Tetragonal NiSb2F12 from first principles

The starting structure is that of MnAs2F12 (I-42d), with Mn replaced by Ni, and As replaced by Sb.

VASP relaxed the atoms and the lattice in PBE+U, with PBE PAW potentials (F, Ni_pv, Sb), a 520 eV cutoff, Gaussian smearing of 0.05 eV, U = 6.2 eV on Ni d and 4×4×4 k-points along the computed cell's own vectors. r2SCAN was run once at that geometry, with no U, from the same starting spins. The spins are collinear and spin–orbit coupling is left out, so no moment has an orbital part. An atom's moment is the part within a sphere round it, so the atoms' moments needn't add up to the cell's. In a test, such moments on V to Ni lay typically 0.2 to 0.4 μB from measured ordered moments. In a test, a search of spin orders like the one below ended with antiparallel spins for three in four known antiferromagnets, and with parallel ones for seven in eight ferromagnets.

Computing times, on virtual CPUs of a shared Intel Xeon server
Method | k-points | Work | Runs | Total CPU time
PBE+U (VASP) | 4×4×4 | 1 cell of 30 atoms, relaxed | 3 | 8.1 h
r2SCAN (VASP) | 4×4×4 | 1 cell of 30 atoms, fixed geometry | 1 | 6 h
A total includes any relaxation, mostly from another method's geometry, and further runs for band edges, spin states, other properties or references, whose cells and meshes can differ.

A machine-learned potential finds that the relaxed structure, once disturbed, distorts and gains about 17 meV per atom or more. The PBE+U formation energy is against the pure elements, each relaxed by the same method but with no U on Ni. It includes the fitted corrections of Wang et al. (2021) that the Materials Project uses: −0.462 eV for each F and −2.541 eV for each Ni. In a test on known compounds, such values lay typically 0.05 eV per atom from measured enthalpies, and over 0.18 in one case of ten. It doesn't show whether the crystal is stable against other compounds.

The crystal is tetragonal (I-42d). Its 30-atom cell in extended XYZ format, in Å:
30
Lattice="-3.8347 3.8347 8.1901 3.8347 -3.8347 8.1901 3.8347 3.8347 -8.1901" pbc="T T T"
F 0.304 1.369 3.31
F 3.531 2.466 -4.88
F -1.369 3.531 7.405
F 2.466 4.139 4.88
F 1.369 -0.304 13.07
F -0.304 5.204 0.785
F 5.06 0.279 1.925
F 4.114 -1.225 6.265
F 3.556 1.225 6.265
F 1.225 -0.279 10.36
F 2.61 4.114 2.17
F 2.61 -0.279 1.925
F 3.556 2.61 -2.17
F 0.279 1.225 6.02
F 0.444 1.909 8.666
F 1.909 -0.444 7.714
F 1.926 4.278 -0.476
F 0.444 1.926 11.809
F 3.391 1.909 3.619
F 3.391 1.926 0.476
F 1.926 -0.444 4.571
F 1.909 4.278 -3.619
F 1.369 4.139 7.405
F 0.304 2.466 0.785
Ni 3.835 0 4.095
Ni 0 0 8.19
Sb 0 0 4.561
Sb 0 0 11.819
Sb 3.835 0 7.724
Sb 3.835 0 0.466

Spin moments in μB, in the same order of atoms:
PBE+U: 0.00 0.00 0.00 0.00 0.00 0.00 0.01 0.01 0.01 0.01 0.01 0.01 0.01 0.01 0.01 0.01 0.01 0.01 0.01 0.01 0.01 0.01 0.00 0.00 1.87 1.87 0.00 0.00 0.00 0.00
r2SCAN: 0.00 0.00 0.00 0.00 0.00 0.00 0.01 0.01 0.01 0.01 0.01 0.01 0.01 0.01 0.02 0.02 0.02 0.02 0.02 0.02 0.02 0.02 0.00 0.00 1.82 1.82 0.00 0.00 0.00 0.00

Property | Method and value
Net spin moment of the 30-atom cell | PBE+U gives 4.00 μB, r2SCAN gives 4.01 μB
Formation energy | PBE+U gives −2.556 eV/atom
Volume | PBE+U gives 16.06 Å³ per atom

In PBE+U the state given has parallel spins, and a gap at the computed k-points. Its spins started with sizes of 3 μB on Ni. The crystal was first relaxed from a start with parallel spins, and one other pattern of signs was then tried at that geometry. The first state is the one given. The other had antiparallel spins that cancel, and lay within 1 meV per atom of Ni of it, above or below. So small a difference leaves the true order open. The relaxation kept the symmetry of the atoms and their starting spins. Any distortions of under 0.02 Å were then averaged out.